Relaxed structures: Pd3AsSe

Films of Pd3AsSe were cut with (001) or (100) faces. Each has the bulk's composition, and bare surfaces. Indices refer to the conventional cell of the ordered crystal (C2/m). The in-plane lattice was held at the bulk's, and all atoms relaxed.

Pd3AsSe (C2/m), relaxed in r2SCAN:
{"group": "C2/m", "cell": {"a": 15.373, "b": 3.596, "c": 6.514, "beta": 95.81}, "sites": [["As", "4i", 0.1872, 0, 0.223], ["Pd", "4i", 0.0438, 0, 0.3343], ["Pd", "4i", 0.1718, 0.5, 0.5014], ["Pd", "4i", 0.2084, 0, 0.8439], ["Se", "4i", 0.0641, 0.5, 0.7743]]}

Pd3AsSe (C2/m), relaxed in r2SCAN+rVV10:
{"group": "C2/m", "cell": {"a": 15.331, "b": 3.577, "c": 6.45, "beta": 96.05}, "sites": [["As", "4i", 0.1864, 0, 0.2223], ["Pd", "4i", 0.0429, 0, 0.3325], ["Pd", "4i", 0.171, 0.5, 0.5014], ["Pd", "4i", 0.2082, 0, 0.8425], ["Se", "4i", 0.0648, 0.5, 0.7803]]}

The (001) surface of Pd3AsSe (C2/m), 12.8 Å film, relaxed in r2SCAN:
20
Lattice="3.5948 0 0 -1.7974 7.6889 0 0 0 23.7722" pbc="T T F"
Se 0 6.121 6.723
As 0 2.396 6.759
Pd 1.797 4.027 6.794
Pd 0 0.091 7.446
Pd 1.797 1.922 8.616
Pd 0 4.613 8.78
Pd 1.797 6.443 9.783
Se 1.797 0.309 10.476
As 1.797 4.129 10.493
Pd 0 2.456 10.805
Pd 1.797 3.592 12.968
As 0 1.919 13.279
Se 0 5.739 13.296
Pd 1.797 7.293 13.989
Pd 1.797 1.434 14.992
Pd 0 4.125 15.157
Pd 1.797 5.957 16.326
Pd 0 2.02 16.978
As 1.797 3.652 17.014
Se 0 7.615 17.05

The (001) surface of Pd3AsSe (C2/m), 12.8 Å film, relaxed in r2SCAN+rVV10:
20
Lattice="3.5762 0 0 -1.7881 7.6662 0 0 0 23.7722" pbc="T T F"
As 0 2.413 6.782
Pd 1.788 4.048 6.812
Se 0 6.14 6.758
Pd 0 0.119 7.494
Pd 1.788 1.944 8.649
Pd 0 4.612 8.798
Pd 1.788 6.438 9.807
Se 1.788 0.323 10.511
As 1.788 4.129 10.504
Pd 0 2.452 10.813
Pd 1.788 3.577 12.959
As 0 1.901 13.269
Se 0 5.707 13.261
Pd 1.788 7.258 13.965
Pd 1.788 1.418 14.975
Pd 0 4.086 15.124
Pd 1.788 5.911 16.279
Pd 0 1.982 16.96
As 1.788 3.617 16.99
Se 0 7.556 17.015

The (100) surface of Pd3AsSe (C2/m), 15.3 Å film, relaxed in r2SCAN:
20
Lattice="3.5948 0 0 0 6.5135 0 0 0 27.0104" pbc="T T F"
Se 1.797 2.103 6.733
Pd 0 3.725 6.691
As 0 5.486 8.598
Pd 1.797 3.75 8.743
Pd 0 1.518 8.949
Pd 1.797 6.172 10.245
As 1.797 2.112 10.663
Pd 0 4 10.984
Se 0 5.991 12.53
Pd 1.797 3.088 12.862
Pd 1.797 5.425 14.148
Se 0 2.522 14.48
Pd 0 4.513 16.027
As 1.797 6.401 16.347
Pd 1.797 2.341 16.766
Pd 0 0.481 18.062
Pd 1.797 4.763 18.268
As 0 3.027 18.412
Pd 0 4.788 20.319
Se 1.797 6.41 20.277

The (100) surface of Pd3AsSe (C2/m), 15.3 Å film, relaxed in PBEsol:
20
Lattice="3.5146 0 0 0 6.4525 0 0 0 27.0104" pbc="T T F"
Pd 0 3.632 6.694
Se 1.757 1.959 6.824
As 0 5.378 8.549
Pd 1.757 3.637 8.768
Pd 0 1.418 8.906
Pd 1.757 6.068 10.235
As 1.757 2.036 10.705
Pd 0 3.948 10.987
Se 0 5.929 12.506
Pd 1.757 3.061 12.873
Pd 1.757 5.373 14.137
Se 0 2.504 14.505
Pd 0 4.486 16.024
As 1.757 6.397 16.306
Pd 1.757 2.366 16.776
Pd 0 0.563 18.104
Pd 1.757 4.796 18.242
As 0 3.055 18.461
Se 1.757 0.021 20.187
Pd 0 4.801 20.316

The (100) surface of Pd3AsSe (C2/m), 15.3 Å film, relaxed in r2SCAN+rVV10:
20
Lattice="3.5762 0 0 0 6.4498 0 0 0 27.0104" pbc="T T F"
Pd 0 3.665 6.703
Se 1.788 2.021 6.775
As 0 5.416 8.589
Pd 1.788 3.69 8.759
Pd 0 1.479 8.949
Pd 1.788 6.089 10.26
As 1.788 2.075 10.687
Pd 0 3.944 11.003
Se 0 5.96 12.514
Pd 1.788 3.042 12.882
Pd 1.788 5.388 14.129
Se 0 2.47 14.497
Pd 0 4.486 16.007
As 1.788 6.355 16.323
Pd 1.788 2.341 16.751
Pd 0 0.501 18.062
Pd 1.788 4.74 18.251
As 0 3.014 18.422
Se 1.788 6.408 20.235
Pd 0 4.765 20.308
